Relaxed structures: ScN

Shear strain was applied to ScN between [0001] and [1-100]. The strain is the decrease of the right angle between them, in hundredths of a radian. Only the atoms relaxed in the strained cells.

ScN (P63/mmc), +1.12% shear strain between [0001] and [1-100], relaxed in LDA (VASP):
{"group": "C2/m", "cell": {"a": 6.352, "b": 3.667, "c": 4.423, "beta": 90.64}, "sites": [["N", "4i", 0.1667, 0.5, 0.25], ["Sc", "4i", 0.1667, 0.5, 0.75]]}

ScN (P63/mmc), +2.25% shear strain between [0001] and [1-100], relaxed in LDA (VASP):
{"group": "C2/m", "cell": {"a": 6.352, "b": 3.667, "c": 4.423, "beta": 91.29}, "sites": [["N", "4i", 0.1667, 0.5, 0.25], ["Sc", "4i", 0.1667, 0.5, 0.75]]}

ScN (P63/mmc), +3.38% shear strain between [0001] and [1-100], relaxed in LDA (VASP):
{"group": "C2/m", "cell": {"a": 6.353, "b": 3.667, "c": 4.423, "beta": 91.94}, "sites": [["N", "4i", 0.1667, 0.5, 0.25], ["Sc", "4i", 0.1668, 0.5, 0.75]]}
